Na3LiNpO5 (Cm)

Na3LiNpO5 was modelled from Na4NpO5 (I4/m) by replacing 25% of the Na by Li in an ordered pattern.

Method
The geometry is from PBEsol (our DFT code, 420 eV cutoff) under symmetry constraints. Single-point runs followed with the hybrid HSE06 (VASP).

Computing times, on virtual CPUs of a shared AMD EPYC server
Method | k-points | One run
PBEsol (our DFT code) | 6×6×6 | 3.5 min on 1 CPU
HSE06 (VASP) | 3×3×3 | not given
HISS (our DFT code) | 4×4×4 | 2.3 min on 6 CPUs
One run is the wall time to compute the 10-atom cell from scratch, at fixed geometry with those k-points, plus any analysis of its bands, orbitals and charges, which differs between methods. Semilocal runs correct the energies, forces and stresses of HISS (our DFT code) for a coarse k-mesh, and a single run's time leaves them out.

In compounds of U, Np and Pu the orbital moment opposes the spin and is usually the larger, so a spin moment doesn't compare with a measured moment. Spin-orbit coupling is strong in a 5f shell, and a method leaves it out unless its name or settings say otherwise. Spin-orbit coupling splits 5f bands by about 1 eV, so the gaps, masses and densities of states of a method without it are rough. PBEsol: Without a Hubbard U, the 5f levels lie too near the Fermi level, and PBEsol's volumes for magnetic 5f compounds are typically 4 to 5% below the measured ones. HSE06: A partly filled 5f shell can settle in one of several states, which need not be the lowest, nor the same in every cell. Bulk Na3LiNpO5 was computed with parallel spins. At its relaxed geometry under PBEsol, the lower of two antiparallel starts ends within 15 meV per magnetic atom, so the true order is left open.

Structure
The crystal is monoclinic (Cm). Its primitive cell in extended XYZ format, in Å:
10
Lattice="-3.8753 3.7106 2.2669 3.8753 -3.7106 2.2669 3.6663 3.5005 -2.2669" pbc="T T T"
O 3.652 3.379 0
O 0.669 1.87 0
O -1.878 3.155 2.267
O 5.737 0.38 0
O 3.11 1.553 2.267
Li 2.665 1.501 0
Na 1.361 4.24 0
Na 2.36 -0.742 2.267
Na 0.599 2.219 2.267
Np -3.819 3.657 2.267

Properties
Property | PBEsol | HSE06
Band gap (eV) | 0.71 | 4.10
Formation energy (eV/atom) | −2.252 | n/a
Spin moment per atom (μB) | 0.10 | 0.10
Volume per atom (Å³) | 12.32 | n/a

In PBEsol the valence edge is mainly Np f; the conduction edge is mainly Np f. The Bethe-Salpeter method HSE06+BSE in the program VASP has no result, as it failed a test of convergence.

Stability
At 0 K, PBEsol finds no imaginary vibration at the zone centre. Its PBEsol energy of mixing from Na4NpO5 and Li4NpO5 in the I4/m structure is +10 meV/atom.